Relaxed structures: BaAs3

A uniaxial stress strained BaAs3 along [001]. Positive strain is tensile. The atoms and the rest of the lattice relaxed, so that the only stress is the imposed one.

BaAs3 (C2/m), relaxed in r2SCAN (VASP):
{"group": "C2/m", "cell": {"a": 10.223, "b": 7.837, "c": 6.1, "beta": 113.35}, "sites": [["As", "4i", 0.0058, 0.5, 0.7993], ["As", "8j", 0.1393, 0.2361, 0.8183], ["Ba", "4i", 0.1636, 0, 0.3368]]}

BaAs3 (C2/m), relaxed in PBEsol (VASP):
{"group": "C2/m", "cell": {"a": 10.115, "b": 7.708, "c": 5.964, "beta": 113.6}, "sites": [["As", "4i", 0.0011, 0.5, 0.7903], ["As", "8j", 0.1381, 0.231, 0.8136], ["Ba", "4i", 0.1646, 0, 0.3341]]}

BaAs3 (C2/m), relaxed in AM05 (SIESTA):
{"group": "C2/m", "cell": {"a": 10.212, "b": 7.798, "c": 6.046, "beta": 113.44}, "sites": [["As", "4i", 0.0009, 0.5, 0.7909], ["As", "8j", 0.1383, 0.2308, 0.8133], ["Ba", "4i", 0.1658, 0, 0.3337]]}

BaAs3 (C2/m), -2% uniaxial strain along [001], relaxed in r2SCAN (VASP):
{"group": "C2/m", "cell": {"a": 10.261, "b": 7.872, "c": 5.976, "beta": 113.06}, "sites": [["As", "4i", 0.0066, 0.5, 0.7965], ["As", "8j", 0.1393, 0.2368, 0.8166], ["Ba", "4i", 0.163, 0, 0.3369]]}

BaAs3 (C2/m), -2% uniaxial strain along [001], relaxed in PBEsol (VASP):
{"group": "C2/m", "cell": {"a": 10.144, "b": 7.759, "c": 5.845, "beta": 113.4}, "sites": [["As", "4i", 0.0018, 0.5, 0.7873], ["As", "8j", 0.1378, 0.2322, 0.8116], ["Ba", "4i", 0.1641, 0, 0.334]]}

BaAs3 (C2/m), -2% uniaxial strain along [001], relaxed in AM05 (SIESTA):
{"group": "C2/m", "cell": {"a": 10.244, "b": 7.842, "c": 5.926, "beta": 113.22}, "sites": [["As", "4i", 0.0017, 0.5, 0.7879], ["As", "8j", 0.138, 0.2317, 0.8114], ["Ba", "4i", 0.1653, 0, 0.3338]]}

BaAs3 (C2/m), -1% uniaxial strain along [001], relaxed in r2SCAN (VASP):
{"group": "C2/m", "cell": {"a": 10.242, "b": 7.854, "c": 6.038, "beta": 113.2}, "sites": [["As", "4i", 0.0062, 0.5, 0.7979], ["As", "8j", 0.1393, 0.2364, 0.8175], ["Ba", "4i", 0.1633, 0, 0.3369]]}

BaAs3 (C2/m), -1% uniaxial strain along [001], relaxed in PBEsol (VASP):
{"group": "C2/m", "cell": {"a": 10.129, "b": 7.732, "c": 5.904, "beta": 113.5}, "sites": [["As", "4i", 0.0014, 0.5, 0.7888], ["As", "8j", 0.1379, 0.2316, 0.8126], ["Ba", "4i", 0.1643, 0, 0.3341]]}

BaAs3 (C2/m), -1% uniaxial strain along [001], relaxed in AM05 (SIESTA):
{"group": "C2/m", "cell": {"a": 10.228, "b": 7.82, "c": 5.986, "beta": 113.32}, "sites": [["As", "4i", 0.0013, 0.5, 0.7894], ["As", "8j", 0.1382, 0.2312, 0.8124], ["Ba", "4i", 0.1655, 0, 0.3337]]}

BaAs3 (C2/m), +1% uniaxial strain along [001], relaxed in r2SCAN (VASP):
{"group": "C2/m", "cell": {"a": 10.204, "b": 7.823, "c": 6.16, "beta": 113.48}, "sites": [["As", "4i", 0.0054, 0.5, 0.8006], ["As", "8j", 0.1393, 0.2359, 0.8191], ["Ba", "4i", 0.1639, 0, 0.3368]]}

BaAs3 (C2/m), +1% uniaxial strain along [001], relaxed in PBEsol (VASP):
{"group": "C2/m", "cell": {"a": 10.1, "b": 7.687, "c": 6.024, "beta": 113.71}, "sites": [["As", "4i", 0.0008, 0.5, 0.7918], ["As", "8j", 0.1383, 0.2304, 0.8147], ["Ba", "4i", 0.1649, 0, 0.3341]]}

BaAs3 (C2/m), +1% uniaxial strain along [001], relaxed in AM05 (SIESTA):
{"group": "C2/m", "cell": {"a": 10.198, "b": 7.781, "c": 6.108, "beta": 113.58}, "sites": [["As", "4i", 0.0006, 0.5, 0.7924], ["As", "8j", 0.1384, 0.2304, 0.8142], ["Ba", "4i", 0.166, 0, 0.3335]]}

BaAs3 (C2/m), +2% uniaxial strain along [001], relaxed in r2SCAN (VASP):
{"group": "C2/m", "cell": {"a": 10.186, "b": 7.811, "c": 6.221, "beta": 113.63}, "sites": [["As", "4i", 0.005, 0.5, 0.8019], ["As", "8j", 0.1393, 0.2357, 0.8198], ["Ba", "4i", 0.1642, 0, 0.3367]]}

BaAs3 (C2/m), +2% uniaxial strain along [001], relaxed in PBEsol (VASP):
{"group": "C2/m", "cell": {"a": 10.085, "b": 7.667, "c": 6.083, "beta": 113.81}, "sites": [["As", "4i", 0.0004, 0.5, 0.7934], ["As", "8j", 0.1384, 0.2299, 0.8157], ["Ba", "4i", 0.1652, 0, 0.3341]]}

BaAs3 (C2/m), +2% uniaxial strain along [001], relaxed in AM05 (SIESTA):
{"group": "C2/m", "cell": {"a": 10.181, "b": 7.768, "c": 6.168, "beta": 113.71}, "sites": [["As", "4i", 0.0002, 0.5, 0.794], ["As", "8j", 0.1384, 0.2301, 0.8151], ["Ba", "4i", 0.1663, 0, 0.3333]]}

BaAs3 (C2/m), +2% uniaxial strain along [001], other dimensions held, relaxed in r2SCAN (VASP):
{"group": "C2/m", "cell": {"a": 10.255, "b": 7.836, "c": 6.221, "beta": 113.76}, "sites": [["As", "4i", 0.0058, 0.5, 0.8022], ["As", "8j", 0.1392, 0.2363, 0.8199], ["Ba", "4i", 0.1643, 0, 0.336]]}

BaAs3 (C2/m), +2% uniaxial strain along [001], other dimensions held, relaxed in PBEsol (VASP):
{"group": "C2/m", "cell": {"a": 10.148, "b": 7.708, "c": 6.083, "beta": 114.02}, "sites": [["As", "4i", 0.0012, 0.5, 0.7936], ["As", "8j", 0.1381, 0.231, 0.8154], ["Ba", "4i", 0.1653, 0, 0.3335]]}

BaAs3 (C2/m), +2% uniaxial strain along [001], other dimensions held, relaxed in AM05 (SIESTA):
{"group": "C2/m", "cell": {"a": 10.245, "b": 7.798, "c": 6.168, "beta": 113.87}, "sites": [["As", "4i", 0.001, 0.5, 0.7942], ["As", "8j", 0.1383, 0.2309, 0.815], ["Ba", "4i", 0.1664, 0, 0.3329]]}
